Relaxed structures: PdPbF6

Films of PdPbF6 with (11-20) faces were cut to different thicknesses. Each has the bulk's composition, and bare surfaces. Indices refer to the conventional cell of the ordered crystal (R-3m). The in-plane lattice was held at the bulk's, and all atoms relaxed.

PdPbF6 (R-3m), relaxed in r2SCAN+rVV10:
{"group": "R-3m", "cell": {"a": 7.227, "c": 6.956}, "sites": [["F", "18h", 0.0946, 0.5473, 0.3381], ["Pb", "3a", 0, 0, 0], ["Pd", "3b", 0, 0, 0.5]]}

The (11-20) surface of PdPbF6 (R-3m), 3.7 Å film, relaxed in HSE06:
8
Lattice="4.8535 0.006 0 -1.4776 6.1477 0 0 0 15.5825" pbc="T T F"
F 3.395 1.021 6.501
F -0.019 5.133 6.501
Pd 2.427 0.003 7.791
F 1.221 1.499 7.791
Pb -0.739 3.074 7.791
F 2.155 4.655 7.791
F 3.395 1.021 9.081
F -0.019 5.133 9.081

The (11-20) surface of PdPbF6 (R-3m), 3.7 Å film, relaxed in PBEsol:
8
Lattice="4.8076 0 0 -1.4711 6.0819 0 0 0 15.5825" pbc="T T F"
F 3.419 0.988 6.491
F -0.083 5.094 6.491
Pd 2.404 0 7.791
F 1.271 1.574 7.791
Pb -0.736 3.041 7.791
F 2.065 4.508 7.791
F 3.419 0.988 9.091
F -0.083 5.094 9.091

The (11-20) surface of PdPbF6 (R-3m), 3.7 Å film, relaxed in r2SCAN:
8
Lattice="4.8082 0.0178 0 -1.4487 6.1059 0 0 0 15.5825" pbc="T T F"
F 3.436 0.985 6.496
F -0.077 5.138 6.496
Pd 2.404 0.009 7.791
F 1.284 1.592 7.791
Pb -0.724 3.053 7.791
F 2.075 4.532 7.791
F 3.436 0.985 9.087
F -0.077 5.138 9.087

The (11-20) surface of PdPbF6 (R-3m), 3.7 Å film, relaxed in r2SCAN+rVV10:
8
Lattice="4.7735 0.0258 0 -1.428 6.0724 0 0 0 15.5825" pbc="T T F"
F 3.44 0.966 6.498
F -0.095 5.132 6.498
Pd 2.387 0.013 7.791
F 1.308 1.621 7.791
Pb -0.714 3.036 7.791
F 2.037 4.477 7.791
F 3.44 0.966 9.084
F -0.095 5.132 9.084

The (11-20) surface of PdPbF6 (R-3m), 7.3 Å film, relaxed in HSE06:
16
Lattice="4.8535 0.006 0 -1.4776 6.1477 0 0 0 19.2328" pbc="T T F"
F 3.571 0.802 6.455
F -0.195 5.352 6.455
Pd 2.427 0.003 7.699
F 1.533 1.691 7.7
F 1.843 4.462 7.7
Pb -0.739 3.074 8.024
F 3.606 0.764 9.041
F -0.23 5.39 9.041
F 0.509 2.316 10.192
F 2.867 3.838 10.192
Pb 0 0 11.209
F 2.582 1.389 11.533
Pd 1.688 3.077 11.533
F 0.794 4.765 11.533
F 0.544 2.278 12.778
F 2.832 3.876 12.778

The (11-20) surface of PdPbF6 (R-3m), 7.3 Å film, relaxed in PBEsol:
16
Lattice="4.8076 0 0 -1.4711 6.0819 0 0 0 19.2328" pbc="T T F"
F 3.571 0.813 6.473
F -0.235 5.269 6.473
Pd 2.404 0 7.72
F 1.539 1.72 7.714
F 1.797 4.362 7.714
Pb -0.736 3.041 8
F 3.59 0.761 9.062
F -0.253 5.321 9.062
F 0.482 2.28 10.17
F 2.854 3.802 10.17
Pb 0 0 11.232
F 2.533 1.321 11.519
Pd 1.668 3.041 11.512
F 0.804 4.761 11.519
F 0.501 2.228 12.76
F 2.835 3.854 12.76

The (11-20) surface of PdPbF6 (R-3m), 7.3 Å film, relaxed in r2SCAN:
16
Lattice="4.8082 0.0178 0 -1.4487 6.1059 0 0 0 19.2328" pbc="T T F"
F 3.574 0.804 6.471
F -0.214 5.32 6.471
Pd 2.404 0.009 7.721
F 1.536 1.727 7.719
F 1.824 4.397 7.719
Pb -0.724 3.053 8.016
F 3.598 0.764 9.069
F -0.238 5.36 9.069
F 0.486 2.307 10.164
F 2.873 3.817 10.164
Pb 0 0 11.217
F 2.548 1.344 11.514
Pd 1.68 3.062 11.512
F 0.811 4.78 11.514
F 0.51 2.267 12.761
F 2.849 3.857 12.761

The (11-20) surface of PdPbF6 (R-3m), 7.3 Å film, relaxed in r2SCAN+rVV10:
16
Lattice="4.7735 0.0258 0 -1.428 6.0724 0 0 0 19.2328" pbc="T T F"
F 3.559 0.805 6.484
F -0.213 5.293 6.484
Pd 2.387 0.013 7.732
F 1.525 1.731 7.728
F 1.821 4.367 7.728
Pb -0.714 3.036 8.014
F 3.577 0.765 9.079
F -0.232 5.333 9.079
F 0.482 2.297 10.154
F 2.863 3.801 10.154
Pb 0 0 11.219
F 2.535 1.331 11.504
Pd 1.673 3.049 11.501
F 0.811 4.768 11.504
F 0.501 2.257 12.749
F 2.845 3.842 12.749

The (11-20) surface of PdPbF6 (R-3m), 11.0 Å film, relaxed in HSE06:
24
Lattice="4.8535 0.006 0 -1.4776 6.1477 0 0 0 22.8831" pbc="T T F"
F 3.553 0.839 6.445
F -0.178 5.315 6.445
Pd 2.427 0.003 7.697
F 1.493 1.672 7.689
F 1.883 4.482 7.689
Pb -0.739 3.074 7.894
F 3.586 0.799 9.02
F -0.21 5.355 9.02
F 0.463 2.411 10.155
F 2.913 3.743 10.155
Pb 0 0 11.442
F 2.401 1.318 11.442
Pd 1.688 3.077 11.442
F 0.975 4.836 11.442
F 0.463 2.411 12.728
F 2.913 3.743 12.728
F 3.586 0.799 13.863
F -0.21 5.355 13.863
Pb -0.739 3.074 14.99
Pd 2.427 0.003 15.186
F 1.493 1.672 15.194
F 1.883 4.482 15.194
F 3.553 0.839 16.439
F -0.178 5.315 16.439

The (11-20) surface of PdPbF6 (R-3m), 11.0 Å film, relaxed in PBEsol:
24
Lattice="4.8076 0 0 -1.4711 6.0819 0 0 0 22.8831" pbc="T T F"
F 3.561 0.832 6.479
F -0.224 5.25 6.479
Pd 2.404 0 7.735
F 1.519 1.711 7.723
F 1.818 4.371 7.723
Pb -0.736 3.041 7.919
F 3.583 0.782 9.063
F -0.246 5.3 9.063
F 0.435 2.353 10.152
F 2.901 3.729 10.152
Pb 0 0 11.442
F 2.383 1.267 11.442
Pd 1.668 3.041 11.442
F 0.953 4.815 11.442
F 0.435 2.353 12.731
F 2.901 3.729 12.731
F 3.583 0.782 13.82
F -0.246 5.3 13.82
Pb -0.736 3.041 14.964
Pd 2.404 0 15.148
F 1.519 1.711 15.16
F 1.818 4.371 15.16
F 3.561 0.832 16.404
F -0.224 5.25 16.404

The (11-20) surface of PdPbF6 (R-3m), 11.0 Å film, relaxed in r2SCAN:
24
Lattice="4.8082 0.0178 0 -1.4487 6.1059 0 0 0 22.8831" pbc="T T F"
F 3.563 0.826 6.491
F -0.204 5.298 6.491
F 1.514 1.718 7.739
F 1.845 4.406 7.739
Pd 2.404 0.009 7.75
Pb -0.724 3.053 7.929
F 3.59 0.788 9.08
F -0.23 5.335 9.08
F 0.444 2.389 10.147
F 2.915 3.735 10.147
Pb 0 0 11.442
F 2.393 1.287 11.442
Pd 1.68 3.062 11.442
F 0.967 4.837 11.442
F 0.444 2.389 12.736
F 2.915 3.735 12.736
F 3.59 0.788 13.803
F -0.23 5.335 13.803
Pb -0.724 3.053 14.954
Pd 2.404 0.009 15.133
F 1.514 1.718 15.144
F 1.845 4.406 15.144
F 3.563 0.826 16.392
F -0.204 5.298 16.392

The (11-20) surface of PdPbF6 (R-3m), 11.0 Å film, relaxed in r2SCAN+rVV10:
24
Lattice="4.7735 0.0258 0 -1.428 6.0724 0 0 0 22.8831" pbc="T T F"
F 3.551 0.821 6.522
F -0.206 5.277 6.522
Pd 2.387 0.013 7.78
F 1.512 1.727 7.767
F 1.834 4.372 7.767
Pb -0.714 3.036 7.948
F 3.574 0.784 9.108
F -0.229 5.314 9.108
F 0.441 2.374 10.149
F 2.904 3.724 10.149
Pb 0 0 11.442
F 2.388 1.278 11.442
Pd 1.673 3.049 11.442
F 0.957 4.82 11.442
F 0.441 2.374 12.735
F 2.904 3.724 12.735
F 3.574 0.784 13.775
F -0.229 5.314 13.775
Pb -0.714 3.036 14.935
Pd 2.387 0.013 15.103
F 1.512 1.727 15.116
F 1.834 4.372 15.116
F 3.551 0.821 16.361
F -0.206 5.277 16.361
